Crystal record: MgZnCd4Te6 (Cm)

MgZnCd4Te6 was derived from MgCd2Te3 (Imm2; itself made from CdTe by substitution) by replacing 50% of the Mg by Zn in an ordered pattern.

Method
PBEsol: plane-wave DFT (VASP), gave the structure
HSE06@PBE: hybrid DFT (GPAW), at the PBEsol geometry
PET-OMat-S: machine-learned potential, relaxed for itself
mBJ: DFT with a model potential (VASP), at the PBEsol geometry

Computing times, on virtual CPUs of a shared server
Method | k-points | One run
PBEsol (VASP) | 3×4×4 | not given
mBJ (VASP) | 3×4×4 | not given
HSE06@PBE (GPAW) | 2×2×2 | 2.1 min on 4 CPUs
PET-OMat-S | n/a | under 1 s on 1 CPU
One run is the wall time to compute the 12-atom cell from scratch, at fixed geometry with those k-points, plus any analysis of its bands, orbitals and charges, which differs between methods.

Spin-orbit coupling is left out of the properties listed below, though the crystal holds Te.

Structure
Monoclinic, Cm (No. 8), with a = 7.845 Å, b = 13.600 Å, c = 7.849 Å, β = 109.2°
Zn 2a (0.000, 0, 0.499)
Mg 2a (0.499, 0, 0.002)
Cd 4b (0.500, 0.3370, 0.000), 4b (0.001, 0.3331, 0.499)
Te 4b (0.120, 0.1585, 0.379), 4b (0.122, 0.3336, 0.878), 2a (0.642, 0, 0.379), 2a (0.123, 0, 0.856)

Mg has 4 Te at 2.77 to 2.79 Å; Zn has 4 Te at 2.64 to 2.65 Å; Cd has 4 Te at 2.79 to 2.82 Å.

Properties
Band gap (eV): PBEsol gives 0.94, HSE06@PBE gives 1.79, mBJ gives 2.10
Formation energy (eV/atom): PBEsol gives −0.450, PET-OMat-S gives −0.531
Volume per atom (Å³): PBEsol gives 32.94, PET-OMat-S gives 34.82
Bulk modulus (GPa): PET-OMat-S gives 36
Harmonic-mean electron mass (m_e): PBEsol gives 0.079
Harmonic-mean hole mass (m_e): PBEsol gives 0.19

In PBEsol the gap is direct in this ordered cell; the valence edge is mainly Te p; the conduction edge is mainly Te s and Cd s.

Stability
At 0 K, PET-OMat-S finds no imaginary vibration at the zone centre.